Relaxed structures: CdZnSnO4

One point defect at a time was put into CdZnSnO4: O vacancy (3-fold site); Zn vacancy; Sn interstitial. The perfect cell has 28 atoms. Its lattice was held, and the atoms relaxed.

A neutral O vacancy (3-fold site) in CdZnSnO4 (Pmma), 28-atom cell, relaxed in PBE (VASP):
{"group": "Cmm2", "cell": {"a": 6.613, "b": 12.537, "c": 9.071}, "sites": [["Cd", "8f", 0.2462, 0.3756, 0.4963], ["O", "2a", 0, 0, 0.4556], ["O", "2a", 0, 0, 0.9961], ["O", "2b", 0, 0.5, 0.4358], ["O", "4e", 0, 0.2485, 0.554], ["O", "4e", 0, 0.2595, 0.0053], ["O", "8f", 0.2424, 0.1133, 0.2366], ["O", "8f", 0.2463, 0.3631, 0.7685], ["Sn", "2a", 0, 0, 0.2198], ["Sn", "2b", 0, 0.5, 0.1912], ["Sn", "4e", 0, 0.2482, 0.7856], ["Zn", "4c", 0.25, 0.25, 0.1196], ["Zn", "4d", 0.2471, 0.5, 0.8859]]}

A neutral Zn vacancy in CdZnSnO4 (Pmma), 28-atom cell, spin-polarized, relaxed in PBE (VASP):
{"group": "Cmm2", "cell": {"a": 6.613, "b": 12.537, "c": 9.071}, "sites": [["Cd", "4e", 0, 0.1257, 0.5001], ["Cd", "4e", 0, 0.3766, 0.5069], ["O", "4c", 0.25, 0.25, 0.0064], ["O", "4c", 0.25, 0.25, 0.5429], ["O", "4d", 0.2445, 0, 0.9968], ["O", "4d", 0.2497, 0, 0.4506], ["O", "4e", 0, 0.1127, 0.2377], ["O", "4e", 0, 0.1346, 0.7618], ["O", "4e", 0, 0.3515, 0.7581], ["O", "4e", 0, 0.3886, 0.2387], ["Sn", "4c", 0.25, 0.25, 0.7811], ["Sn", "4d", 0.2498, 0.5, 0.2182], ["Zn", "2a", 0, 0, 0.8786], ["Zn", "4e", 0, 0.2522, 0.1198]]}

A neutral Sn interstitial in CdZnSnO4 (Pmma), 28-atom cell, relaxed in PBE (VASP):
29
Lattice="-6.6126 0 0 3.3063 0 6.2687 0 9.0708 0" pbc="T T T"
O -4.966 7.033 1.088
Cd -4.941 4.269 1.151
O -1.649 7.02 1.168
O -4.982 2.033 1.421
Cd -1.676 4.632 1.399
O -1.647 2.235 1.461
O -3.374 0.015 2.695
Sn -0.029 1.898 2.831
Sn -3.285 2.027 2.801
Sn 0.518 6.609 2.833
O 0.06 3.977 2.912
O -3.388 4.124 2.895
O 0.04 8.893 2.872
Zn -1.807 8.093 2.97
Zn 1.805 8.898 3.988
O 1.66 1.926 4.241
O -1.676 2.1 4.229
Cd -1.661 4.496 4.446
Cd 1.665 4.215 4.631
O -1.67 6.95 4.623
O 1.679 7.016 4.662
O -3.391 0.038 5.801
O 0.024 0.057 5.84
Zn -1.681 1.03 5.946
O 0.02 5.024 6.004
Sn -3.276 7.078 5.989
O -3.328 4.979 6.05
Sn -0.006 7.129 6.127
Zn 1.614 1.108 6.21
